Relaxed structures: InGaNAs

Films of InGaNAs with (11-20) faces were cut to different thicknesses. Each has the bulk's composition, and bare surfaces. Indices refer to the conventional cell of the ordered crystal (R3m). The in-plane lattice was held at the bulk's, and all atoms relaxed.

InGaNAs (R3m), relaxed in r2SCAN:
{"group": "R3m", "cell": {"a": 3.737, "c": 37.856}, "sites": [["As", "3a", 0, 0, 0.1872], ["As", "3a", 0, 0, 0.6908], ["Ga", "3a", 0, 0, 0.2518], ["Ga", "3a", 0, 0, 0.4953], ["In", "3a", 0, 0, 0.7611], ["In", "3a", 0, 0, 0.9884], ["N", "3a", 0, 0, 0.4436], ["N", "3a", 0, 0, 0.9318]]}

InGaNAs (R3m), relaxed in PBEsol:
{"group": "R3m", "cell": {"a": 3.715, "c": 37.977}, "sites": [["As", "3a", 0, 0, 0.3089], ["As", "3a", 0, 0, 0.8125], ["Ga", "3a", 0, 0, 0.505], ["Ga", "3a", 0, 0, 0.748], ["In", "3a", 0, 0, 0.0122], ["In", "3a", 0, 0, 0.2386], ["N", "3a", 0, 0, 0.0684], ["N", "3a", 0, 0, 0.5565]]}

InGaNAs (R3m), relaxed in r2SCAN+D3(BJ):
{"group": "R3m", "cell": {"a": 3.719, "c": 37.721}, "sites": [["As", "3a", 0, 0, 0.309], ["As", "3a", 0, 0, 0.8127], ["Ga", "3a", 0, 0, 0.5047], ["Ga", "3a", 0, 0, 0.7482], ["In", "3a", 0, 0, 0.0116], ["In", "3a", 0, 0, 0.2389], ["N", "3a", 0, 0, 0.0683], ["N", "3a", 0, 0, 0.5564]]}

The (11-20) surface of InGaNAs (R3m), 3.7 Å film, relaxed in r2SCAN:
16
Lattice="12.7996 -0.0203 0 -1.0812 6.3824 0 0 0 14.8573" pbc="T T F"
As 0.689 1.469 5.825
As 6.547 4.458 6.113
N 3.293 6.089 6.816
In 3.043 1.292 6.996
Ga 5.13 6.15 7.112
N 9.875 3.098 7.195
In 11.97 3.086 7.206
Ga 8.717 4.59 7.195
Ga 9.258 1.398 7.662
Ga 5.67 2.959 7.746
N 9.334 6.289 7.662
In 11.429 6.277 7.651
In 2.502 4.483 7.861
N 3.833 2.898 8.041
As 7.088 1.266 8.745
As 0.148 4.66 9.032

The (11-20) surface of InGaNAs (R3m), 3.7 Å film, relaxed in PBEsol:
16
Lattice="12.8393 -0.0002 0 -1.0746 6.3436 0 0 0 14.8573" pbc="T T F"
As 0.7 1.473 5.829
As 6.577 4.447 6.098
N 3.314 6.059 6.8
In 3.048 1.289 7.015
Ga 5.152 6.127 7.12
N 9.916 3.085 7.185
In 12.009 3.085 7.223
Ga 8.748 4.566 7.199
In 11.471 6.257 7.634
Ga 9.285 1.394 7.658
Ga 5.689 2.956 7.737
N 9.378 6.257 7.673
In 2.51 4.461 7.842
N 3.851 2.887 8.058
As 7.114 1.276 8.759
As 0.163 4.645 9.028

The (11-20) surface of InGaNAs (R3m), 3.7 Å film, relaxed in r2SCAN+D3(BJ):
16
Lattice="12.7544 -0.0175 0 -1.076 6.3519 0 0 0 14.8573" pbc="T T F"
As 0.684 1.452 5.812
As 6.523 4.431 6.101
N 3.281 6.061 6.8
In 3.032 1.298 6.983
Ga 5.115 6.124 7.104
N 9.842 3.086 7.185
In 11.934 3.074 7.195
Ga 8.685 4.572 7.188
Ga 9.223 1.396 7.669
In 11.396 6.25 7.662
N 9.304 6.262 7.672
Ga 5.653 2.948 7.754
In 2.494 4.474 7.874
N 3.819 2.885 8.057
As 7.061 1.255 8.756
As 0.146 4.628 9.045

The (11-20) surface of InGaNAs (R3m), 5.6 Å film, relaxed in r2SCAN:
24
Lattice="12.7996 -0.0203 0 -1.0812 6.3824 0 0 0 16.7146" pbc="T T F"
As 0.589 1.045 5.905
As 6.479 4.281 6.121
In 11.869 3.027 6.513
N 3.271 6.124 6.642
Ga 5.123 6.178 6.677
In 3.11 1.425 6.768
N 9.804 3.03 6.832
Ga 8.773 4.62 6.985
In 12.532 0.155 8.357
As 7.091 1.297 8.357
Ga 9.455 1.809 8.357
N 3.774 2.876 8.357
Ga 5.723 3.3 8.357
As 0.211 4.49 8.357
In 2.788 4.849 8.357
N 9.262 6.072 8.357
Ga 8.773 4.62 9.729
In 3.11 1.425 9.947
N 9.804 3.03 9.883
Ga 5.123 6.178 10.037
N 3.271 6.124 10.073
In 11.869 3.027 10.201
As 6.479 4.281 10.594
As 0.589 1.045 10.81

The (11-20) surface of InGaNAs (R3m), 5.6 Å film, relaxed in PBEsol:
24
Lattice="12.8393 -0.0002 0 -1.0746 6.3436 0 0 0 16.7146" pbc="T T F"
As 0.594 1.035 5.916
As 6.509 4.251 6.121
In 11.911 3.036 6.532
N 3.288 6.085 6.627
Ga 5.146 6.149 6.687
In 3.112 1.414 6.783
N 9.843 3.017 6.827
Ga 8.804 4.602 6.994
In 12.562 0.202 8.357
As 7.123 1.308 8.357
Ga 9.507 1.785 8.357
N 3.789 2.871 8.357
Ga 5.741 3.305 8.357
As 0.223 4.488 8.357
In 2.807 4.834 8.357
N 9.298 6.081 8.357
Ga 8.804 4.602 9.721
In 3.112 1.414 9.932
N 9.843 3.017 9.887
Ga 5.146 6.149 10.027
N 3.288 6.085 10.088
In 11.911 3.036 10.182
As 6.509 4.251 10.593
As 0.594 1.035 10.798

The (11-20) surface of InGaNAs (R3m), 5.6 Å film, relaxed in r2SCAN+D3(BJ):
24
Lattice="12.7544 -0.0175 0 -1.076 6.3519 0 0 0 16.7146" pbc="T T F"
As 0.587 1.032 5.901
As 6.456 4.256 6.118
In 11.829 3.017 6.508
N 3.257 6.096 6.635
Ga 5.107 6.152 6.674
In 3.096 1.427 6.766
N 9.769 3.014 6.833
Ga 8.74 4.601 6.986
In 12.492 0.162 8.357
As 7.069 1.289 8.357
Ga 9.429 1.79 8.357
N 3.76 2.866 8.357
Ga 5.706 3.289 8.357
As 0.212 4.464 8.357
In 2.779 4.834 8.357
N 9.229 6.052 8.357
Ga 8.74 4.601 9.729
In 3.096 1.427 9.948
N 9.769 3.014 9.882
Ga 5.107 6.152 10.041
N 3.257 6.096 10.079
In 11.829 3.017 10.207
As 6.456 4.256 10.597
As 0.587 1.032 10.813

The (11-20) surface of InGaNAs (R3m), 7.4 Å film, relaxed in r2SCAN:
32
Lattice="12.7996 -0.0203 0 -1.0812 6.3824 0 0 0 18.5719" pbc="T T F"
As 0.582 1.078 5.704
As 6.517 4.29 6.033
In 11.872 2.964 6.61
N 3.274 6.134 6.778
Ga 5.136 6.126 6.759
In 3.012 1.383 6.851
N 9.832 3.057 7.113
Ga 8.699 4.598 7.176
In 12.484 0.072 8.051
Ga 5.69 3.21 8.121
N 3.768 2.839 8.297
As 7.045 1.236 8.433
Ga 9.458 1.734 8.448
As 0.18 4.465 8.392
In 2.799 4.817 8.381
N 9.258 6.076 8.35
As 6.505 4.427 10.138
Ga 8.918 4.925 10.124
As 0.721 1.274 10.18
In 3.339 1.625 10.191
N 9.799 2.885 10.222
N 3.228 6.03 10.275
Ga 6.231 0.018 10.451
In 11.943 3.263 10.521
Ga 9.24 1.407 11.396
N 9.292 6.248 11.459
In 2.471 4.574 11.721
N 3.814 2.943 11.794
Ga 5.677 2.934 11.812
In 11.332 6.156 11.962
As 7.057 1.099 12.539
As 0.041 4.269 12.868

The (11-20) surface of InGaNAs (R3m), 7.4 Å film, relaxed in PBEsol:
32
Lattice="12.8393 -0.0002 0 -1.0746 6.3436 0 0 0 18.5719" pbc="T T F"
As 0.585 1.079 5.707
As 6.548 4.267 6.025
In 11.922 2.976 6.648
N 3.291 6.098 6.778
Ga 5.16 6.094 6.779
In 3.004 1.369 6.872
N 9.872 3.049 7.119
Ga 8.723 4.581 7.192
In 12.511 0.095 8.035
Ga 5.706 3.2 8.108
N 3.783 2.83 8.293
N 9.297 6.072 8.348
Ga 9.508 1.715 8.45
As 0.194 4.455 8.427
In 2.82 4.799 8.393
As 7.077 1.24 8.455
As 0.731 1.283 10.145
As 6.539 4.411 10.117
Ga 8.97 4.887 10.122
In 3.357 1.627 10.179
N 9.834 2.9 10.224
N 3.246 6.002 10.279
Ga 6.243 0.029 10.464
In 11.974 3.267 10.537
Ga 9.26 1.409 11.38
N 9.335 6.221 11.453
In 2.467 4.541 11.7
N 3.828 2.926 11.794
Ga 5.698 2.922 11.792
In 11.385 6.148 11.924
As 7.085 1.095 12.546
As 0.048 4.25 12.865

The (11-20) surface of InGaNAs (R3m), 7.4 Å film, relaxed in r2SCAN+D3(BJ):
32
Lattice="12.7544 -0.0175 0 -1.076 6.3519 0 0 0 18.5719" pbc="T T F"
As 0.578 1.068 5.699
As 6.496 4.267 6.028
In 11.832 2.956 6.608
In 2.996 1.382 6.849
N 3.261 6.105 6.773
Ga 5.121 6.099 6.759
N 9.797 3.042 7.116
Ga 8.665 4.58 7.178
In 12.441 0.077 8.049
Ga 5.673 3.197 8.118
N 3.755 2.827 8.297
As 7.023 1.228 8.439
Ga 9.43 1.717 8.448
As 0.182 4.442 8.396
In 2.791 4.8 8.385
N 9.225 6.055 8.352
As 6.485 4.404 10.133
Ga 8.892 4.893 10.124
As 0.72 1.267 10.176
In 3.329 1.624 10.187
N 9.763 2.879 10.22
N 3.217 6.003 10.275
Ga 6.211 0.021 10.454
In 11.903 3.253 10.523
Ga 9.203 1.404 11.394
N 9.259 6.218 11.456
In 2.458 4.558 11.722
N 3.799 2.929 11.799
Ga 5.659 2.923 11.813
In 11.294 6.132 11.964
As 7.034 1.091 12.544
As 0.04 4.244 12.873

The (11-20) surface of InGaNAs (R3m), 9.3 Å film, relaxed in r2SCAN:
40
Lattice="12.7996 -0.0203 0 -1.0812 6.3824 0 0 0 20.4292" pbc="T T F"
As 0.538 0.997 5.728
As 6.533 4.28 6.071
In 11.77 2.902 6.46
Ga 5.103 6.109 6.687
N 3.25 6.123 6.757
In 2.995 1.369 6.874
N 9.808 3.05 7.164
Ga 8.691 4.586 7.273
In 12.494 0.049 8.119
As 0.199 4.43 8.126
Ga 5.702 3.206 8.166
As 7.067 1.235 8.296
N 3.769 2.841 8.359
In 2.776 4.824 8.402
N 9.257 6.054 8.521
Ga 9.438 1.761 8.563
Ga 6.245 0.001 10.215
As 0.722 1.237 10.215
In 3.394 1.661 10.215
N 9.831 2.796 10.215
In 11.951 3.278 10.215
As 6.472 4.36 10.215
Ga 8.916 5.01 10.215
N 3.248 6.027 10.215
Ga 9.438 1.761 11.866
N 9.257 6.054 11.909
In 2.776 4.824 12.028
As 7.067 1.235 12.133
N 3.769 2.841 12.07
In 12.494 0.049 12.311
Ga 5.702 3.206 12.264
As 0.199 4.43 12.303
Ga 8.691 4.586 13.156
N 9.808 3.05 13.265
In 2.995 1.369 13.555
N 3.25 6.123 13.672
Ga 5.103 6.109 13.742
In 11.77 2.902 13.969
As 6.533 4.28 14.358
As 0.538 0.997 14.702

The (11-20) surface of InGaNAs (R3m), 9.3 Å film, relaxed in PBEsol:
40
Lattice="12.8393 -0.0002 0 -1.0746 6.3436 0 0 0 20.4292" pbc="T T F"
As 0.539 0.982 5.754
As 6.564 4.249 6.072
In 11.814 2.912 6.484
Ga 5.123 6.072 6.702
N 3.264 6.081 6.755
In 2.99 1.352 6.903
N 9.846 3.046 7.172
Ga 8.715 4.576 7.29
In 12.518 0.087 8.134
As 0.212 4.424 8.137
Ga 5.719 3.199 8.168
As 7.1 1.238 8.302
N 3.784 2.83 8.363
In 2.795 4.802 8.411
N 9.292 6.054 8.531
Ga 9.485 1.746 8.568
Ga 6.263 0.009 10.215
As 0.734 1.249 10.215
In 3.417 1.661 10.215
N 9.859 2.829 10.215
In 11.983 3.299 10.215
As 6.513 4.335 10.215
Ga 8.981 4.945 10.215
N 3.27 5.996 10.215
Ga 9.485 1.746 11.861
N 9.292 6.054 11.898
In 2.795 4.802 12.019
As 7.1 1.238 12.127
N 3.784 2.83 12.067
In 12.518 0.087 12.295
Ga 5.719 3.199 12.262
As 0.212 4.424 12.292
Ga 8.715 4.576 13.139
N 9.846 3.046 13.257
In 2.99 1.352 13.526
N 3.264 6.081 13.674
Ga 5.123 6.072 13.728
In 11.814 2.912 13.946
As 6.564 4.249 14.357
As 0.539 0.982 14.676

The (11-20) surface of InGaNAs (R3m), 9.3 Å film, relaxed in r2SCAN+D3(BJ):
40
Lattice="12.7544 -0.0175 0 -1.076 6.3519 0 0 0 20.4292" pbc="T T F"
As 0.534 0.987 5.728
As 6.513 4.255 6.071
In 11.728 2.893 6.459
Ga 5.087 6.081 6.687
N 3.236 6.093 6.754
In 2.978 1.368 6.878
N 9.772 3.037 7.171
Ga 8.657 4.571 7.278
In 12.449 0.056 8.122
As 0.202 4.408 8.129
Ga 5.686 3.192 8.169
As 7.046 1.226 8.301
N 3.756 2.829 8.362
In 2.767 4.806 8.406
N 9.224 6.034 8.528
Ga 9.41 1.745 8.568
Ga 6.226 0.002 10.215
As 0.722 1.232 10.215
In 3.382 1.658 10.215
N 9.79 2.8 10.215
In 11.91 3.272 10.215
As 6.455 4.336 10.215
Ga 8.895 4.964 10.215
N 3.237 6.001 10.215
Ga 9.41 1.745 11.861
N 9.224 6.034 11.901
In 2.767 4.806 12.023
As 7.046 1.226 12.128
N 3.756 2.829 12.067
In 12.449 0.056 12.307
Ga 5.686 3.192 12.26
As 0.202 4.408 12.3
Ga 8.657 4.571 13.151
N 9.772 3.037 13.259
In 2.978 1.368 13.551
N 3.236 6.093 13.675
Ga 5.087 6.081 13.742
In 11.728 2.893 13.97
As 6.513 4.255 14.359
As 0.534 0.987 14.701
